Computed properties of Cr2HfZrN4 (R3m)

The starting structure is that of HfN (Fm-3m), with 1/2 of the Hf replaced by Cr and 1/4 of the Hf replaced by Zr in one ordered arrangement.

How was it computed?
We optimised the atoms and lattice with plane-wave PBEsol in our DFT code, keeping the symmetry. We then ran r2SCAN (VASP) and TM (VASP) on the result. For comparison we relaxed it with the machine-learned potential MACE-MPA-0.

Computing times, on virtual CPUs of a shared Intel Xeon server
Method | k-points | One run
PBEsol (our DFT code) | 10×10×10 | 2.5 min on 16 CPUs
r2SCAN (VASP) | 10×10×10 | not given
TM (VASP) | 10×10×10 | not given
HSE06 (our DFT code) | 6×6×6 | 4.3 min on 16 CPUs
MACE-MPA-0 | n/a | 1.8 s on 1 CPU
PBEsol+DMFT (w2dynamics) | 12×12×12 | not given
One run is the wall time to compute the 16-atom cell from scratch, at fixed geometry with those k-points, plus any analysis of its bands, orbitals and charges, which differs between methods. DMFT's k-points and times are for primitive cells, which can have fewer atoms, and one run covers its bands and all the iterations of its loop.

TM is Tao and Mo's meta-GGA, which comes from an expansion of the density matrix. The density of states is a broadened average over interpolated bands, and can be 20% or more from the value at the Fermi level itself. Bulk Cr2HfZrN4 was computed with parallel spins. At its relaxed geometry under PBEsol, the lower of two antiparallel starts ends within 15 meV per magnetic atom, so the true order is left open.

Where are the atoms?
The crystal is trigonal (R3m). Its primitive cell in POSCAR format:
Cr2HfZrN4
1.0
1.5556 2.6945 0
-1.5556 2.6945 0
0 -1.7963 19.1263
N Cr Zr Hf
8 4 2 2
Direct
0.6903 0.6903 0.071
0.0609 0.0609 0.1827
0.4404 0.4404 0.3214
0.8118 0.8118 0.4354
0.1832 0.1832 0.5496
0.562 0.562 0.686
0.9405 0.9405 0.8215
0.3111 0.3111 0.9333
0.3757 0.3757 0.1272
0.1243 0.1243 0.373
0.4978 0.4978 0.4933
0.6267 0.6267 0.8802
0.0008 0.0008 0.0024
0.7507 0.7507 0.252
0.8718 0.8718 0.6153
0.2519 0.2519 0.7558

What does the calculation predict?
Property | Method and value
Formation energy (eV/atom) | PBEsol gives −1.175, MACE-MPA-0 gives −1.073
Bulk modulus (GPa) | MACE-MPA-0 gives 225
Density of states within 0.4 eV of E_F (states/eV per atom) | PBEsol gives 0.33, r2SCAN gives 0.23, TM gives 0.25

What is known of its stability?
At 0 K, MACE-MPA-0 finds no imaginary vibration in a supercell of 64 atoms.